MgCd2HgS4 (Pm)

The starting structure is that of CdS (P6_3mc), with 1/4 of the Cd replaced by Mg and 1/4 of the Cd replaced by Hg in one ordered arrangement.

Method
r2SCAN: meta-GGA DFT (our DFT code), gave the structure
HSE06: hybrid DFT (VASP), at the r2SCAN geometry
PBEsol: plane-wave DFT (our DFT code), relaxed for itself

Computing times, on virtual CPUs of a shared Intel Xeon server
Method | k-points | One run
r2SCAN (our DFT code) | 4×6×3 | 1.9 min on 1 CPU
PBEsol (our DFT code) | 4×6×3 | 59 s on 1 CPU
rSCAN (VASP) | 4×6×3 | not given
MS-PBEl (VASP) | 4×6×3 | not given
HSE06 (VASP) | 2×3×2 | not given
DD-RSH-CAM (VASP) | 2×3×2 | not given
One run is the wall time to compute the 8-atom cell from scratch, at fixed geometry with those k-points, plus any analysis of its bands, orbitals and charges, which differs between methods. One run of DD-RSH-CAM (VASP) leaves out the run for its permittivity.

Spin-orbit coupling is left out of the properties listed below, though the crystal holds Hg. The formation energy's elemental references include the S8 molecule.

Properties
Property | r2SCAN | HSE06 | PBEsol
Band gap (eV) | 1.51 | 2.12 | 1.04
Formation energy (eV/atom) | −0.884 | n/a | −0.725
Volume per atom (Å³) | 24.84 | n/a | 24.30
Mean static permittivity | 10.1 | n/a | n/a
Bulk modulus (GPa) | n/a | n/a | 60
Harmonic-mean electron mass (m_e) | 0.179 | n/a | 0.137

In r2SCAN the gap is direct; the valence edge is mainly S p; the conduction edge is mainly Hg s, S s and Cd s. The hybrid DD-RSH-CAM in the program VASP disagrees on the band gap, giving 2.68 eV.

Stability
At 0 K, r2SCAN finds no imaginary vibration at the zone centre.

Structure
The crystal is monoclinic (Pm). Its primitive cell in fractional coordinates:
a, b, c = 6.724, 4.141, 7.136 Å; α, β, γ = 90°, 89.96°, 90°
Mg 0.4995 0 0.3307
S 0.1185 0.5 0.8342
S 0.6217 0 0.6554
S 0.1349 0 0.331
S 0.6179 0.5 0.1791
Cd 0.0005 0 0.6634
Cd 0.9974 0.5 0.1703
Hg 0.5015 0.5 0.8358

Mg has 4 S at 2.45 to 2.47 Å; Cd has 4 S at 2.53 to 2.55 Å; Hg has 4 S at 2.57 to 2.58 Å.